Relaxed structures: Zr3CN2

In Zr3CN2, one C atom in 6 was replaced by O or Si. All runs used one cell of 36 atoms, in which the atoms and the lattice relaxed.

Zr3CN2 (P-6m2), relaxed in HSE06:
{"group": "P-6m2", "cell": {"a": 3.206, "c": 16.487}, "sites": [["C", "2g", 0, 0, 0.4139], ["N", "2g", 0, 0, 0.0819], ["N", "2g", 0, 0, 0.2448], ["Zr", "1c", "1/3", "2/3", 0], ["Zr", "1f", "2/3", "1/3", 0.5], ["Zr", "2h", "1/3", "2/3", 0.3349], ["Zr", "2i", "2/3", "1/3", 0.1658]]}

Zr3CN2 (P-6m2), relaxed in HSE12s:
{"group": "P-6m2", "cell": {"a": 3.201, "c": 16.471}, "sites": [["C", "2g", 0, 0, 0.0862], ["N", "2g", 0, 0, 0.2553], ["N", "2g", 0, 0, 0.4181], ["Zr", "1d", "1/3", "2/3", 0.5], ["Zr", "1e", "2/3", "1/3", 0], ["Zr", "2h", "1/3", "2/3", 0.1652], ["Zr", "2i", "2/3", "1/3", 0.3343]]}

O substituting for C in Zr3CN2 (P-6m2), 1 in 6, relaxed in r2SCAN:
{"group": "P31m", "cell": {"a": 5.566, "c": 16.558}, "sites": [["C", "1a", 0, 0, 0.4998], ["C", "2b", "1/3", "2/3", 0.4984], ["C", "2b", "1/3", "2/3", 0.6698], ["N", "1a", 0, 0, 0.0003], ["N", "1a", 0, 0, 0.1653], ["N", "1a", 0, 0, 0.3296], ["N", "1a", 0, 0, 0.8348], ["N", "2b", "1/3", "2/3", 0.001], ["N", "2b", "1/3", "2/3", 0.1651], ["N", "2b", "1/3", "2/3", 0.3287], ["N", "2b", "1/3", "2/3", 0.8371], ["O", "1a", 0, 0, 0.671], ["Zr", "3c", 0, 0.3334, 0.917], ["Zr", "3c", 0, 0.3336, 0.2491], ["Zr", "3c", 0, 0.3356, 0.5813], ["Zr", "3c", 0, 0.6635, 0.7512], ["Zr", "3c", 0, 0.6664, 0.4174], ["Zr", "3c", 0, 0.6666, 0.0836]]}

O substituting for C in Zr3CN2 (P-6m2), 1 in 6, relaxed in PBEsol:
{"group": "P31m", "cell": {"a": 5.524, "c": 16.412}, "sites": [["C", "1a", 0, 0, 0.4995], ["C", "2b", "1/3", "2/3", 0.4987], ["C", "2b", "1/3", "2/3", 0.6695], ["N", "1a", 0, 0, 0.0003], ["N", "1a", 0, 0, 0.1654], ["N", "1a", 0, 0, 0.3298], ["N", "1a", 0, 0, 0.835], ["N", "2b", "1/3", "2/3", 0.0009], ["N", "2b", "1/3", "2/3", 0.1652], ["N", "2b", "1/3", "2/3", 0.3289], ["N", "2b", "1/3", "2/3", 0.8368], ["O", "1a", 0, 0, 0.6709], ["Zr", "3c", 0, 0.3334, 0.9171], ["Zr", "3c", 0, 0.3336, 0.2492], ["Zr", "3c", 0, 0.3349, 0.5816], ["Zr", "3c", 0, 0.664, 0.7512], ["Zr", "3c", 0, 0.6662, 0.417], ["Zr", "3c", 0, 0.6666, 0.0835]]}

O substituting for C in Zr3CN2 (P-6m2), 1 in 6, relaxed in HSE06:
{"group": "P31m", "cell": {"a": 5.542, "c": 16.45}, "sites": [["C", "1a", 0, 0, 0.4997], ["C", "2b", "1/3", "2/3", 0.4984], ["C", "2b", "1/3", "2/3", 0.6699], ["N", "1a", 0, 0, 0.0004], ["N", "1a", 0, 0, 0.1652], ["N", "1a", 0, 0, 0.3294], ["N", "1a", 0, 0, 0.8349], ["N", "2b", "1/3", "2/3", 0.001], ["N", "2b", "1/3", "2/3", 0.1651], ["N", "2b", "1/3", "2/3", 0.3285], ["N", "2b", "1/3", "2/3", 0.8372], ["O", "1a", 0, 0, 0.6712], ["Zr", "3c", 0, 0.3334, 0.9169], ["Zr", "3c", 0, 0.3336, 0.2489], ["Zr", "3c", 0, 0.3357, 0.5813], ["Zr", "3c", 0, 0.6634, 0.7514], ["Zr", "3c", 0, 0.6664, 0.4174], ["Zr", "3c", 0, 0.6666, 0.0837]]}

O substituting for C in Zr3CN2 (P-6m2), 1 in 6, relaxed in HSE12s:
{"group": "P31m", "cell": {"a": 5.533, "c": 16.43}, "sites": [["C", "1a", 0, 0, 0.4997], ["C", "2b", "1/3", "2/3", 0.4983], ["C", "2b", "1/3", "2/3", 0.67], ["N", "1a", 0, 0, 0.0003], ["N", "1a", 0, 0, 0.1652], ["N", "1a", 0, 0, 0.3293], ["N", "1a", 0, 0, 0.8349], ["N", "2b", "1/3", "2/3", 0.001], ["N", "2b", "1/3", "2/3", 0.165], ["N", "2b", "1/3", "2/3", 0.3285], ["N", "2b", "1/3", "2/3", 0.8372], ["O", "1a", 0, 0, 0.6713], ["Zr", "3c", 0, 0.3334, 0.917], ["Zr", "3c", 0, 0.3336, 0.2489], ["Zr", "3c", 0, 0.3356, 0.5814], ["Zr", "3c", 0, 0.6635, 0.7514], ["Zr", "3c", 0, 0.6664, 0.4173], ["Zr", "3c", 0, 0.6666, 0.0837]]}

Si substituting for C in Zr3CN2 (P-6m2), 1 in 6, relaxed in r2SCAN:
{"group": "P31m", "cell": {"a": 5.629, "c": 16.683}, "sites": [["C", "1a", 0, 0, 0.4994], ["C", "2b", "1/3", "2/3", 0.4926], ["C", "2b", "1/3", "2/3", 0.6698], ["N", "1a", 0, 0, 0.0033], ["N", "1a", 0, 0, 0.1657], ["N", "1a", 0, 0, 0.3279], ["N", "1a", 0, 0, 0.8406], ["N", "2b", "1/3", "2/3", 0.003], ["N", "2b", "1/3", "2/3", 0.1656], ["N", "2b", "1/3", "2/3", 0.327], ["N", "2b", "1/3", "2/3", 0.8421], ["Si", "1a", 0, 0, 0.6661], ["Zr", "3c", 0, 0.331, 0.9197], ["Zr", "3c", 0, 0.3336, 0.2487], ["Zr", "3c", 0, 0.3578, 0.5774], ["Zr", "3c", 0, 0.6423, 0.7537], ["Zr", "3c", 0, 0.6667, 0.0844], ["Zr", "3c", 0, 0.6694, 0.4151]]}

Si substituting for C in Zr3CN2 (P-6m2), 1 in 6, relaxed in PBEsol:
{"group": "P31m", "cell": {"a": 5.59, "c": 16.505}, "sites": [["C", "1a", 0, 0, 0.5019], ["C", "2b", "1/3", "2/3", 0.4924], ["C", "2b", "1/3", "2/3", 0.6697], ["N", "1a", 0, 0, 0.0028], ["N", "1a", 0, 0, 0.1658], ["N", "1a", 0, 0, 0.3286], ["N", "1a", 0, 0, 0.8385], ["N", "2b", "1/3", "2/3", 0.0029], ["N", "2b", "1/3", "2/3", 0.1657], ["N", "2b", "1/3", "2/3", 0.3274], ["N", "2b", "1/3", "2/3", 0.842], ["Si", "1a", 0, 0, 0.6648], ["Zr", "3c", 0, 0.3311, 0.9194], ["Zr", "3c", 0, 0.3337, 0.2488], ["Zr", "3c", 0, 0.3605, 0.5772], ["Zr", "3c", 0, 0.6425, 0.7547], ["Zr", "3c", 0, 0.6667, 0.0844], ["Zr", "3c", 0, 0.6697, 0.4146]]}

Si substituting for C in Zr3CN2 (P-6m2), 1 in 6, relaxed in HSE06:
{"group": "P31m", "cell": {"a": 5.606, "c": 16.57}, "sites": [["C", "1a", 0, 0, 0.5002], ["C", "2b", "1/3", "2/3", 0.4925], ["C", "2b", "1/3", "2/3", 0.6699], ["N", "1a", 0, 0, 0.0033], ["N", "1a", 0, 0, 0.1657], ["N", "1a", 0, 0, 0.3279], ["N", "1a", 0, 0, 0.8403], ["N", "2b", "1/3", "2/3", 0.003], ["N", "2b", "1/3", "2/3", 0.1656], ["N", "2b", "1/3", "2/3", 0.3269], ["N", "2b", "1/3", "2/3", 0.8422], ["Si", "1a", 0, 0, 0.6656], ["Zr", "3c", 0, 0.3309, 0.9196], ["Zr", "3c", 0, 0.3336, 0.2487], ["Zr", "3c", 0, 0.3588, 0.5774], ["Zr", "3c", 0, 0.6422, 0.7538], ["Zr", "3c", 0, 0.6667, 0.0844], ["Zr", "3c", 0, 0.6696, 0.4151]]}

Si substituting for C in Zr3CN2 (P-6m2), 1 in 6, relaxed in HSE12s:
{"group": "P31m", "cell": {"a": 5.598, "c": 16.553}, "sites": [["C", "1a", 0, 0, 0.5002], ["C", "2b", "1/3", "2/3", 0.4925], ["C", "2b", "1/3", "2/3", 0.67], ["N", "1a", 0, 0, 0.0033], ["N", "1a", 0, 0, 0.1656], ["N", "1a", 0, 0, 0.3278], ["N", "1a", 0, 0, 0.8404], ["N", "2b", "1/3", "2/3", 0.003], ["N", "2b", "1/3", "2/3", 0.1655], ["N", "2b", "1/3", "2/3", 0.3268], ["N", "2b", "1/3", "2/3", 0.8423], ["Si", "1a", 0, 0, 0.6655], ["Zr", "3c", 0, 0.3309, 0.9197], ["Zr", "3c", 0, 0.3337, 0.2486], ["Zr", "3c", 0, 0.3591, 0.5775], ["Zr", "3c", 0, 0.6423, 0.7539], ["Zr", "3c", 0, 0.6667, 0.0844], ["Zr", "3c", 0, 0.6696, 0.415]]}
